Computed properties of TiMoGe2Si2 (Amm2)

This crystal was built from TaMoGe2Si2 (Amm2; itself made from MoSi2 by substitution) by replacing Ta by Ti.

How was it computed?
The DFT code relaxed the cell in r2SCAN, with the DFT code's soft PAW datasets, plane waves to 500 eV, Gaussian smearing of 0.1 eV. A copy was also relaxed with the hybrid HSE06, PBEsol and the machine-learned potential SevenNet-l3i5.

Computing times, on virtual CPUs of a shared Intel Xeon server
Method | k-points | One run
r2SCAN | 8×9×9 | 2.5 min on 1 CPU
PBEsol | 8×9×9 | 92 s on 1 CPU
r2SCAN+SOC | 8×9×9 | 3.1 min on 2 CPUs
HSE03 | 7×7×7 | 1.8 min on 4 CPUs
HSE06 | 7×7×7 | 1.9 min on 4 CPUs
SevenNet-l3i5 | n/a | under 1 s on 1 CPU
PBEsol+DMFT (w2dynamics) | 8×10×10 | not given
One run is the wall time to compute the 6-atom cell from scratch, at fixed geometry with those k-points, plus any analysis of its bands, orbitals and charges, which differs between methods. DMFT's k-points and times are for primitive cells, which can have fewer atoms, and one run covers its bands and all the iterations of its loop.

HSE06 tends to make a metal's bands too wide and its moments too large, so a GGA is often nearer to measurement. The density of states is a broadened average over interpolated bands, and can be 20% or more from the value at the Fermi level itself.

Where are the atoms?
The crystal is orthorhombic, Amm2 (No. 38), with a = 4.618 Å, b = 4.646 Å, c = 8.131 Å. Its sites are Si 2a (0, 0, 0.335), 2b (1/2, 0, 0.168); Ge 2a (0, 0, 0.662), 2b (1/2, 0, 0.834); Mo 2a (0, 0, 0.003); Ti 2b (1/2, 0, 0.498).

What does the calculation predict?
Property | Method and value
Formation energy (eV/atom) | r2SCAN gives −0.261, HSE06 gives −0.309, PBEsol gives −0.414, SevenNet-l3i5 gives −0.314
Volume per atom (Å³) | r2SCAN gives 14.54, HSE06 gives 14.39, PBEsol gives 14.35, SevenNet-l3i5 gives 14.85
Bulk modulus (GPa) | PBEsol gives 166, SevenNet-l3i5 gives 139
Density of states at E_F (states/eV per atom) | r2SCAN gives 0.39, HSE06 gives 0.33, PBEsol gives 0.42
Shear modulus (GPa) | PBEsol gives 126, SevenNet-l3i5 gives 58
Debye temperature from elasticity (K) | PBEsol gives 589, SevenNet-l3i5 gives 408

It has no band gap in r2SCAN, and the states at the Fermi level are mainly Ti d and Mo d. It has none in HSE03 or HSE06 either. Dynamical mean-field theory (PBEsol+DMFT in w2dynamics; U = 3.2 eV and J = 0.53 eV on Mo d; U = 3.7 eV and J = 0.57 eV on Ti d) describes the paramagnet at 600 K. Such results depend on U and J. The paramagnet is a Fermi liquid. It has a mass enhancement of 1.1 and no large unscreened d moment.

What is known of its stability?
At 0 K, r2SCAN finds no imaginary vibration at the zone centre.